Relaxed structures: GaSe

The crystal structure of GaSe was changed from R3m to rocksalt or NiAs type. The composition was held, and the atoms and the lattice relaxed within each structure's symmetry.

GaSe (Fm-3m), relaxed in PBE+D3(BJ) (GPAW):
{"group": "Fm-3m", "cell": {"a": 5.446}, "sites": [["Ga", "4a", 0, 0, 0], ["Se", "4b", 0, 0, 0.5]]}

GaSe (P63/mmc), relaxed in PBE+D3(BJ) (GPAW):
{"group": "P6_3/mmc", "cell": {"a": 3.764, "c": 6.686}, "sites": [["Ga", "2a", 0, 0, 0], ["Se", "2c", "1/3", "2/3", 0.25]]}
